Relaxed structures: Al2PAs

Films of Al2PAs with (11-20) faces were cut to different thicknesses. Each has the bulk's composition, and bare surfaces. Indices refer to the conventional cell of the ordered crystal (R-3m). On the cubic axes of the simpler crystal in which P and As aren't told apart, (11-20) is of the type {110}. The in-plane lattice was held at the bulk's, and all atoms relaxed.

Al2PAs (R-3m), relaxed in r2SCAN+D4:
{"group": "R-3m", "cell": {"a": 3.612, "c": 35.909}, "sites": [["Al", "3a", 0, 0, 0], ["Al", "3b", 0, 0, 0.5], ["Al", "6c", 0, 0, 0.2541], ["As", "6c", 0, 0, 0.1238], ["P", "6c", 0, 0, 0.3738]]}

The (11-20) surface of Al2PAs (R-3m), 3.6 Å film, relaxed in r2SCAN:
16
Lattice="12.2043 -0.0124 0 -1.0711 6.1886 0 0 0 14.8049" pbc="T T F"
As 7.244 2.321 6.199
As 3.889 3.855 6.199
P 10.563 0.779 6.364
P 0.57 5.397 6.364
Al -0.536 3.094 7.043
Al 6.102 -0.006 7.078
Al 2.743 1.446 7.061
Al 8.391 4.73 7.061
Al 8.926 1.636 7.743
Al 5.567 3.088 7.727
Al 2.207 4.54 7.743
Al 0 0 7.762
P 1.106 2.303 8.441
P 10.028 3.873 8.441
As 4.425 0.761 8.606
As 6.708 5.415 8.606

The (11-20) surface of Al2PAs (R-3m), 3.6 Å film, relaxed in PBEsol:
16
Lattice="12.221 0 0 -1.0663 6.1608 0 0 0 14.8049" pbc="T T F"
As 7.258 2.326 6.192
As 3.897 3.834 6.192
P 10.579 0.793 6.358
P 0.576 5.368 6.358
Al 2.749 1.443 7.046
Al -0.533 3.08 7.031
Al 8.405 4.718 7.046
Al 6.111 0 7.063
Al 5.577 3.08 7.742
Al 0 0 7.774
Al 8.938 1.637 7.758
Al 2.216 4.523 7.758
P 1.109 2.288 8.447
P 10.046 3.873 8.447
As 4.43 0.754 8.613
As 6.724 5.407 8.613

The (11-20) surface of Al2PAs (R-3m), 3.6 Å film, relaxed in r2SCAN+D4:
16
Lattice="12.1493 -0.0137 0 -1.0669 6.1646 0 0 0 14.8049" pbc="T T F"
As 7.213 2.312 6.194
As 3.87 3.838 6.194
P 10.516 0.775 6.358
P 0.566 5.376 6.358
Al -0.533 3.082 7.039
Al 6.075 -0.007 7.077
Al 2.73 1.444 7.058
Al 8.352 4.707 7.058
Al 8.885 1.625 7.747
Al 5.541 3.075 7.728
Al 2.197 4.526 7.747
Al 0 0 7.766
P 1.1 2.294 8.447
P 9.983 3.857 8.447
As 4.403 0.756 8.611
As 6.679 5.395 8.611

The (11-20) surface of Al2PAs (R-3m), 5.4 Å film, relaxed in r2SCAN:
24
Lattice="12.2043 -0.0124 0 -1.0711 6.1886 0 0 0 16.6098" pbc="T T F"
As 6.712 2.532 6.061
As 4.421 3.644 6.061
P 10.703 0.873 6.403
P 0.43 5.303 6.403
Al 2.713 1.422 6.548
Al 8.42 4.754 6.548
Al 6.102 -0.006 6.589
Al -0.536 3.094 6.752
Al 0 0 8.305
As 4.342 0.489 8.305
Al 9.465 1.439 8.305
P 1.284 2.36 8.305
Al 5.567 3.088 8.305
P 9.849 3.816 8.305
Al 1.669 4.737 8.305
As 6.791 5.687 8.305
Al -0.536 3.094 9.858
Al 6.102 -0.006 10.02
Al 2.713 1.422 10.062
Al 8.42 4.754 10.062
P 10.703 0.873 10.207
P 0.43 5.303 10.207
As 6.712 2.532 10.549
As 4.421 3.644 10.549

The (11-20) surface of Al2PAs (R-3m), 5.4 Å film, relaxed in PBEsol:
24
Lattice="12.221 0 0 -1.0663 6.1608 0 0 0 16.6098" pbc="T T F"
As 6.736 2.537 6.059
As 4.419 3.623 6.059
P 10.717 0.854 6.402
P 0.438 5.307 6.402
Al 6.111 0 6.563
Al 2.723 1.424 6.553
Al 8.432 4.737 6.553
Al -0.533 3.08 6.752
Al 0 0 8.305
As 4.375 0.52 8.305
Al 9.453 1.433 8.305
P 1.277 2.346 8.305
Al 5.577 3.08 8.305
P 9.878 3.815 8.305
Al 1.701 4.727 8.305
As 6.78 5.64 8.305
Al -0.533 3.08 9.858
Al 6.111 0 10.047
Al 2.723 1.424 10.057
Al 8.432 4.737 10.057
P 10.717 0.854 10.208
P 0.438 5.307 10.208
As 6.736 2.537 10.551
As 4.419 3.623 10.551

The (11-20) surface of Al2PAs (R-3m), 5.4 Å film, relaxed in r2SCAN+D4:
24
Lattice="12.1493 -0.0137 0 -1.0669 6.1646 0 0 0 16.6098" pbc="T T F"
As 6.689 2.523 6.061
As 4.394 3.628 6.061
P 10.647 0.866 6.402
P 0.435 5.285 6.402
Al 2.698 1.42 6.546
Al 8.385 4.731 6.546
Al 6.075 -0.007 6.586
Al -0.533 3.082 6.75
Al 0 0 8.305
As 4.327 0.5 8.305
Al 9.412 1.432 8.305
P 1.275 2.348 8.305
Al 5.541 3.075 8.305
P 9.807 3.803 8.305
Al 1.671 4.719 8.305
As 6.755 5.651 8.305
Al -0.533 3.082 9.86
Al 6.075 -0.007 10.024
Al 2.698 1.42 10.064
Al 8.385 4.731 10.064
P 10.647 0.866 10.208
P 0.435 5.285 10.208
As 6.689 2.523 10.549
As 4.394 3.628 10.549

The (11-20) surface of Al2PAs (R-3m), 7.2 Å film, relaxed in r2SCAN:
32
Lattice="12.2043 -0.0124 0 -1.0711 6.1886 0 0 0 18.4148" pbc="T T F"
As 7.223 1.881 5.775
As 3.91 4.295 5.775
P 10.594 0.883 6.551
P 0.54 5.293 6.551
Al -0.536 3.094 6.831
Al 6.102 -0.006 6.885
Al 2.551 1.127 7.034
Al 8.582 5.05 7.034
Al 5.567 3.088 7.056
Al 8.625 1.769 7.76
Al 2.508 4.408 7.76
Al 0 0 8.158
P 1.107 2.414 8.284
P 10.026 3.762 8.284
As 4.487 1.207 8.388
As 6.646 4.969 8.388
As 7.182 1.875 10.027
As 3.951 4.301 10.027
P 10.562 0.668 10.131
P 0.571 5.508 10.131
Al -0.536 3.094 10.257
Al 3.043 1.313 10.655
Al 8.09 4.863 10.655
Al 6.102 -0.006 11.359
Al 9.118 1.955 11.38
Al 2.015 4.221 11.38
Al 5.567 3.088 11.529
Al 0 0 11.583
P 1.075 2.199 11.864
P 10.058 3.977 11.864
As 4.446 1.201 12.639
As 6.687 4.975 12.639

The (11-20) surface of Al2PAs (R-3m), 7.2 Å film, relaxed in PBEsol:
32
Lattice="12.221 0 0 -1.0663 6.1608 0 0 0 18.4148" pbc="T T F"
As 7.295 1.961 5.848
As 3.86 4.199 5.848
P 10.611 0.867 6.552
P 0.544 5.294 6.552
Al 6.111 0 6.847
Al 2.588 1.235 6.94
Al -0.533 3.08 6.889
Al 8.567 4.926 6.94
Al 5.577 3.08 7.167
Al 8.713 1.701 7.848
Al 2.441 4.459 7.848
Al 0 0 8.157
As 4.498 1.148 8.418
P 1.137 2.382 8.359
P 10.018 3.778 8.359
As 6.656 5.012 8.418
As 7.19 1.932 9.997
As 3.965 4.229 9.997
P 10.551 0.698 10.056
P 0.604 5.463 10.056
Al -0.533 3.08 10.258
Al 2.974 1.379 10.567
Al 8.18 4.782 10.567
Al 6.111 0 11.247
Al 0 0 11.526
Al 9.1 1.846 11.475
Al 2.055 4.315 11.475
Al 5.577 3.08 11.568
P 1.077 2.214 11.862
P 10.078 3.947 11.862
As 4.393 1.119 12.567
As 6.762 5.042 12.567

The (11-20) surface of Al2PAs (R-3m), 7.2 Å film, relaxed in r2SCAN+D4:
32
Lattice="12.1493 -0.0137 0 -1.0669 6.1646 0 0 0 18.4148" pbc="T T F"
As 7.205 1.894 5.789
As 3.877 4.257 5.789
P 10.548 0.867 6.557
P 0.535 5.284 6.557
Al -0.533 3.082 6.837
Al 6.075 -0.007 6.874
Al 2.542 1.158 7.006
Al 8.54 4.992 7.006
Al 5.541 3.075 7.078
Al 8.596 1.73 7.782
Al 2.487 4.421 7.782
Al 0 0 8.168
P 1.107 2.409 8.298
P 9.976 3.742 8.298
As 4.464 1.184 8.389
As 6.619 4.967 8.389
As 7.152 1.884 10.026
As 3.93 4.267 10.026
P 10.509 0.66 10.117
P 0.573 5.491 10.117
Al -0.533 3.082 10.247
Al 3.02 1.339 10.633
Al 8.062 4.812 10.633
Al 6.075 -0.007 11.337
Al 9.073 1.91 11.408
Al 2.009 4.241 11.408
Al 5.541 3.075 11.541
Al 0 0 11.577
P 1.068 2.202 11.858
P 10.014 3.949 11.858
As 4.41 1.175 12.626
As 6.672 4.976 12.626

The (11-20) surface of Al2PAs (R-3m), 9.0 Å film, relaxed in r2SCAN:
40
Lattice="12.2043 -0.0124 0 -1.0711 6.1886 0 0 0 20.2197" pbc="T T F"
P 10.54 0.993 6.147
P 0.593 5.184 6.147
As 7.349 2.461 6.256
As 3.784 3.715 6.256
Al 6.102 -0.006 6.519
Al 2.685 1.416 6.7
Al 8.448 4.76 6.7
Al -0.536 3.094 6.835
Al 0 0 7.416
Al 8.997 1.569 7.882
Al 5.567 3.088 7.862
Al 2.136 4.607 7.882
As 4.444 0.656 8.223
As 6.69 5.52 8.223
P 1.003 1.955 8.365
P 10.13 4.221 8.365
Al 6.102 -0.006 10.11
Al 2.664 1.27 10.11
P 9.943 1.255 10.11
As 6.791 2.552 10.11
Al -0.536 3.094 10.11
As 4.342 3.625 10.11
P 1.19 4.921 10.11
Al 8.47 4.906 10.11
P 1.003 1.955 11.855
P 10.13 4.221 11.855
As 4.444 0.656 11.996
As 6.69 5.52 11.996
Al 8.997 1.569 12.338
Al 2.136 4.607 12.338
Al 5.567 3.088 12.358
Al 0 0 12.804
Al -0.536 3.094 13.384
Al 2.685 1.416 13.52
Al 8.448 4.76 13.52
Al 6.102 -0.006 13.701
As 7.349 2.461 13.963
As 3.784 3.715 13.963
P 10.54 0.993 14.072
P 0.593 5.184 14.072

The (11-20) surface of Al2PAs (R-3m), 9.0 Å film, relaxed in PBEsol:
40
Lattice="12.221 0 0 -1.0663 6.1608 0 0 0 20.2197" pbc="T T F"
P 10.547 0.989 6.179
As 7.367 2.467 6.246
As 3.788 3.694 6.246
P 0.607 5.172 6.179
Al 6.111 0 6.507
Al 2.671 1.374 6.69
Al 8.483 4.787 6.69
Al -0.533 3.08 6.842
Al 0 0 7.481
Al 9.001 1.622 7.916
Al 5.577 3.08 7.862
Al 2.154 4.538 7.916
As 4.456 0.661 8.238
As 6.699 5.5 8.238
P 1.021 1.981 8.395
P 10.134 4.18 8.395
Al 6.111 0 10.11
P 9.964 1.233 10.11
Al 2.707 1.296 10.11
As 6.828 2.542 10.11
Al -0.533 3.08 10.11
As 4.327 3.619 10.11
P 1.191 4.928 10.11
Al 8.448 4.865 10.11
P 1.021 1.981 11.825
P 10.134 4.18 11.825
As 4.456 0.661 11.982
As 6.699 5.5 11.982
Al 9.001 1.622 12.304
Al 2.154 4.538 12.304
Al 5.577 3.08 12.357
Al 0 0 12.739
Al -0.533 3.08 13.377
Al 2.671 1.374 13.53
Al 8.483 4.787 13.53
Al 6.111 0 13.713
P 10.547 0.989 14.04
As 7.367 2.467 13.974
As 3.788 3.694 13.974
P 0.607 5.172 14.04

The (11-20) surface of Al2PAs (R-3m), 9.0 Å film, relaxed in r2SCAN+D4:
40
Lattice="12.1493 -0.0137 0 -1.0669 6.1646 0 0 0 20.2197" pbc="T T F"
P 10.491 0.982 6.161
P 0.591 5.169 6.161
As 7.317 2.456 6.257
As 3.765 3.695 6.257
Al 6.075 -0.007 6.517
Al 2.669 1.396 6.702
Al 8.414 4.755 6.702
Al -0.533 3.082 6.845
Al 0 0 7.441
Al 8.951 1.573 7.895
Al 5.541 3.075 7.864
Al 2.131 4.578 7.895
As 4.427 0.653 8.229
As 6.655 5.497 8.229
P 1.003 1.957 8.375
P 10.079 4.193 8.375
Al 6.075 -0.007 10.11
P 9.903 1.238 10.11
Al 2.668 1.281 10.11
As 6.769 2.541 10.11
Al -0.533 3.082 10.11
As 4.314 3.61 10.11
P 1.179 4.913 10.11
Al 8.414 4.87 10.11
P 1.003 1.957 11.844
P 10.079 4.193 11.844
As 4.427 0.653 11.991
As 6.655 5.497 11.991
Al 8.951 1.573 12.325
Al 2.131 4.578 12.325
Al 5.541 3.075 12.355
Al 0 0 12.779
Al -0.533 3.082 13.375
Al 2.669 1.396 13.517
Al 8.414 4.755 13.517
Al 6.075 -0.007 13.703
As 7.317 2.456 13.963
As 3.765 3.695 13.963
P 10.491 0.982 14.059
P 0.591 5.169 14.059
